Al3In9P2Sb10 (Cm)

Al3In9P2Sb10 was derived from Ga6AsSb5 (Pmm2; itself made from GaSb by substitution) by replacing Ga by In, then replacing As by P, then replacing 25% of the In by Al in an ordered pattern.

How was it computed?
We optimised the atoms and lattice with plane-wave r2SCAN in VASP, keeping the symmetry. We then ran the hybrid HSE06 (VASP) on the result.

Computing times, on virtual CPUs of a shared Intel Xeon server
Method | k-points | One run
r2SCAN (VASP) | 3×3×2 | not given
r2SCAN (GPAW) | 3×3×2 | 28 min on 8 CPUs
N12-SX (VASP) | 2×2×1 | not given
HSE06 (VASP) | 2×2×1 | not given
One run is the wall time to compute the 24-atom cell from scratch, at fixed geometry with those k-points, plus any analysis of its bands, orbitals and charges, which differs between methods.

Spin-orbit coupling is left out of the properties listed below, though the crystal holds Sb. The formation energy's elemental references include orthorhombic P.

Where are the atoms?
data_Al3In9P2Sb10
_symmetry_space_group_name_H-M 'Cm'
_symmetry_Int_Tables_number 8
_cell_length_a 12.637
_cell_length_b 8.991
_cell_length_c 13.477
_cell_angle_alpha 90
_cell_angle_beta 90.01
_cell_angle_gamma 90
loop_
_atom_site_label
_atom_site_fract_x
_atom_site_fract_y
_atom_site_fract_z
In1 0.9957 0 0.0045
Al1 0.4956 0 0.9959
In2 0.2464 0.2496 0.8299
In3 0.9985 0 0.6484
Al2 0.4933 0 0.6512
In4 0.2691 0.2498 0.5
Al3 0.9932 0 0.3517
In5 0.4985 0 0.3486
In6 0.2464 0.2493 0.1699
P1 0.8794 0 0.4923
P2 0.3809 0 0.5079
Sb1 0.8773 0 0.8264
Sb2 0.3819 0 0.8249
Sb3 0.1214 0.2615 0.6575
Sb4 0.1214 0.2371 0.3425
Sb5 0.8779 0 0.1836
Sb6 0.3806 0 0.1651
Sb7 0.1189 0.2599 0.9999

What does the calculation predict?
Property | Method and value
Band gap (eV) | r2SCAN gives 0.36, HSE06 gives 0.64
Formation energy (eV/atom) | r2SCAN gives −0.255
Volume per atom (Å³) | r2SCAN gives 31.90
Harmonic-mean electron mass (m_e) | r2SCAN gives 0.039

In r2SCAN the gap is direct in this ordered cell; the valence edge is mainly Sb p; the conduction edge is mainly In s and Sb s. BEEF-vdW typically makes a semiconductor's gap 0.9 eV too narrow. BEEF-vdW in the program VASP disagrees on the band gap, giving 0.00 eV. PBEsol in the program VASP disagrees on the band gap, giving 0.00 eV. mBJ in the program VASP has no result, as it failed a test of convergence.

What is known of its stability?
At 0 K, the machine-learned potential MACE-MPA-0+D3(BJ) finds no imaginary vibration at the zone centre.